Relaxed structures: MoTe2

In MoTe2, every Mo atom was replaced by Ti or W. Each began in the structure of MoTe2, and the atoms and the lattice relaxed within its symmetry.

MoTe2 (P63/mmc), relaxed in LDA (SIESTA):
{"group": "P6_3/mmc", "cell": {"a": 3.494, "c": 13.856}, "sites": [["Mo", "2c", "1/3", "2/3", 0.25], ["Te", "4f", "1/3", "2/3", 0.6192]]}

TiTe2 (P63/mmc), relaxed in rev-vdW-DF2 (VASP):
{"group": "P6_3/mmc", "cell": {"a": 3.734, "c": 13.63}, "sites": [["Te", "4f", "1/3", "2/3", 0.6199], ["Ti", "2c", "1/3", "2/3", 0.25]]}

TiTe2 (P63/mmc), held on the lattice of MoTe2, relaxed in rev-vdW-DF2 (VASP):
{"group": "P6_3/mmc", "cell": {"a": 3.534, "c": 14.066}, "sites": [["Te", "4f", "1/3", "2/3", 0.6183], ["Ti", "2c", "1/3", "2/3", 0.25]]}
